Tetragonal TiNb2Al from first principles

TiNb2Al was derived from TiNb2Sn (P42/mmc) by replacing Sn by Al.

How was it computed?
Our DFT code relaxed the cell in r2SCAN, with our DFT code's soft PAW datasets, plane waves to 500 eV, Gaussian smearing of 0.1 eV. A copy was also relaxed with the hybrid HSE06 (our DFT code), PBEsol (our DFT code) and the machine-learned potential MACE-MPA-0.

Computing times, on virtual CPUs of a shared AMD EPYC server
Method | k-points | One run
r2SCAN (our DFT code) | 7×7×7 | 26 s on 1 CPU
r2SCAN (GPAW) | 7×7×7 | not given
PBEsol (our DFT code) | 7×7×7 | 16 s on 1 CPU
r2SCAN+D3(BJ)-ATM+SOC (our DFT code) | 7×7×7 | 62 s on 1 CPU
HSE06 (our DFT code) | 6×6×6 | 42 s on 4 CPUs
HSEsol (our DFT code) | 6×6×6 | 40 s on 4 CPUs
MACE-MPA-0 | n/a | under 1 s on 1 CPU
PBEsol+DMFT (w2dynamics) | 8×8×6 | not given
One run is the wall time to compute the 8-atom cell from scratch, at fixed geometry with those k-points, plus any analysis of its bands, orbitals and charges, which differs between methods. DMFT's k-points and times are for primitive cells, which can have fewer atoms, and one run covers its bands and all the iterations of its loop.

HSE06 tends to make a metal's bands too wide and its moments too large, so a GGA is often nearer to measurement. The density of states is a broadened average over interpolated bands, and can be 20% or more from the value at the Fermi level itself.

Where are the atoms?
The crystal is tetragonal, P42/mmc (No. 131), with a = 5.114 Å, c = 5.248 Å. Its sites are Ti 2e (0, 0, 1/4); Nb 4k (1/2, 0.243, 0); Al 2c (0, 1/2, 0).

What does the calculation predict?
Property | r2SCAN | HSE06 | PBEsol | MACE-MPA-0
Formation energy (eV/atom) | −0.236 | −0.229 | −0.204 | −0.221
Volume per atom (Å³) | 17.15 | 16.95 | 16.75 | 17.38
Bulk modulus (GPa) | n/a | n/a | n/a | 137
Density of states at E_F (states/eV per atom) | 1.27 | 0.89 | 1.32 | n/a

It has no band gap in r2SCAN, and the states at the Fermi level are mainly Nb d and Ti d. It has none in HSE06 or HSEsol either. Dynamical mean-field theory (PBEsol+DMFT in w2dynamics; U = 3 eV and J = 0.48 eV on Nb d; U = 3.7 eV and J = 0.57 eV on Ti d) describes the paramagnet at 600 K. Such results depend on U and J. The paramagnet is a Fermi liquid. It has a mass enhancement of 1.2 and no large unscreened d moment.

What is known of its stability?
At 0 K, PBEsol finds it unstable, with imaginary vibration at the zone centre (down to 60i cm⁻¹).